Computed properties of Zr3Ni2Ga (P4/mmm)

Zr3Ni2Ga was built from Sc3Ni2Ga (P4/mmm) by replacing Sc by Zr.

Method
r2SCAN: meta-GGA DFT, gave the structure
HSE06: hybrid DFT, relaxed for itself

Computing times, on virtual CPUs of a shared AMD EPYC server
Method | k-points | One run
r2SCAN | 12×12×4 | 49 s on 1 CPU
r2SCAN (second run) | 12×12×4 | 38 s on 1 CPU
HSE06 | 10×10×3 | 54 s on 4 CPUs
HISS | 10×10×3 | 42 s on 4 CPUs
PBEsol+DMFT (w2dynamics) | 16×16×4 | not given
One run is the wall time to compute the 6-atom cell from scratch, at fixed geometry with those k-points, plus any analysis of its bands, orbitals and charges, which differs between methods. DMFT's k-points and times are for primitive cells, which can have fewer atoms, and one run covers its bands and all the iterations of its loop.

A machine-learned potential finds that this structure, once disturbed, distorts and gains at least 6 meV per atom. The properties listed below are for a state with no moment on Ni. The plasma energy is the unscreened one, from the bands' slopes on the Fermi surface, which was sampled on a fine grid of its own, and not on the k-mesh. It is not the plasmon's energy, which is shifted by transitions between bands. Among metals that have been measured, Drude fits to optical data mostly come within 10% of such values for simple and noble metals. They are up to about 40% lower for transition metals and their compounds, and lower still for strongly correlated ones. The mean over directions is a root mean square. The product ρλ of resistivity and mean free path follows from the Fermi surface alone, which was sampled on a fine grid of its own, and not on the k-mesh. It assumes one mean free path λ for all electrons, and gives neither ρ nor λ by itself. The smaller it is, the less resistivity a thin film's or wire's surfaces add. As a guide to real films it is rough: among metals that have been measured, fits to resistivity against thickness match it for some, and are larger for most, at times tenfold. The mean over directions is a harmonic one, and can be far from the value in any one direction: here the values in the basal plane and along c differ by a factor of up to 2.0. HSE06 tends to make a metal's bands too wide and its moments too large, so a GGA is often nearer to measurement.

Structure
The crystal is tetragonal (P4/mmm). Its primitive cell in extended XYZ format, in Å:
6
Lattice="3.1127 0 0 0 3.1127 0 0 0 10.5939" pbc="T T T"
Zr 0 0 0
Zr 0 0 3.34
Zr 0 0 7.253
Ni 1.556 1.556 1.506
Ni 1.556 1.556 9.088
Ga 1.556 1.556 5.297

Properties
Property | Method and value
Formation energy (eV/atom) | r2SCAN gives −0.409, HSE06 gives −0.393
Volume per atom (Å³) | r2SCAN gives 17.11, HSE06 gives 17.09
Drude plasma energy (mean over directions), in eV | r2SCAN gives 3.88
Resistivity times mean free path, ρλ (mean over directions), in 10⁻¹⁶ Ω m² | r2SCAN gives 12.8

It has no band gap in r2SCAN, and the states at the Fermi level are mainly Zr d and Ni d. It has none in HSE06 or HISS either. Dynamical mean-field theory (PBEsol+DMFT in w2dynamics; U = 8.5 eV and J = 0.93 eV on Ni d) describes the paramagnet at 600 K. Such results depend on U and J. The paramagnet is a Fermi liquid. It has a mass enhancement of 1.1 and no large unscreened d moment.

Stability
At 0 K, PBEsol in a DFT program finds no imaginary vibration at the zone centre, though the machine-learned potential PET-OMat-S finds it unstable, with imaginary vibration in a supercell of 24 atoms (down to 56i cm⁻¹).